Crystal record: La4N3H3 (P2/m)

La4N3H3 was derived from La4N3F3 (P2/m; itself made from La2O3 by substitution) by replacing F by H.

PBEsol: plane-wave DFT (Quantum ESPRESSO), gave the structure
HSE06: hybrid DFT (VASP), at the PBEsol geometry
PET-MAD-S 1.6: machine-learned potential, relaxed for itself
revPBE: plane-wave DFT (GPAW), at the PBEsol geometry

Computing times, on virtual CPUs of a shared server
Method | k-points | One run
PBEsol (Quantum ESPRESSO) | 4×6×3 | 2 min on 4 CPUs
revPBE (GPAW) | 4×6×3 | not given
HSE06 (VASP) | 2×3×2 | not given
PET-MAD-S 1.6 | n/a | under 1 s on 1 CPU
One run is the wall time to compute the 10-atom cell from scratch, at fixed geometry with those k-points, plus any analysis of its bands, orbitals and charges, which differs between methods.

The HSE06 k-mesh misses a band edge, which was reached by a step of 0.26 eV along the PBEsol bands.

Property | Method and value
Band gap (eV) | PBEsol gives 1.10, HSE06 gives 2.02, revPBE gives 1.24
Formation energy (eV/atom) | PBEsol gives −1.095, PET-MAD-S 1.6 gives −1.216
Volume per atom (Å³) | PBEsol gives 16.81, PET-MAD-S 1.6 gives 17.16
Bulk modulus (GPa) | PET-MAD-S 1.6 gives 74

In PBEsol the gap is nearly direct; the valence edge is mainly N p; the conduction edge is mainly La d.

At 0 K, PET-MAD-S 1.6 finds no imaginary vibration in a supercell of 80 atoms.

The crystal is monoclinic, P2/m (No. 10), with a = 5.991 Å, b = 4.004 Å, c = 7.013 Å, β = 91.9°. Its sites are N 2m (0.628, 0, 0.318), 1f (0, 1/2, 1/2); H 2n (0.315, 1/2, 0.160), 1a (0, 0, 0); La 2n (0.757, 1/2, 0.194), 2m (0.239, 0, 0.363).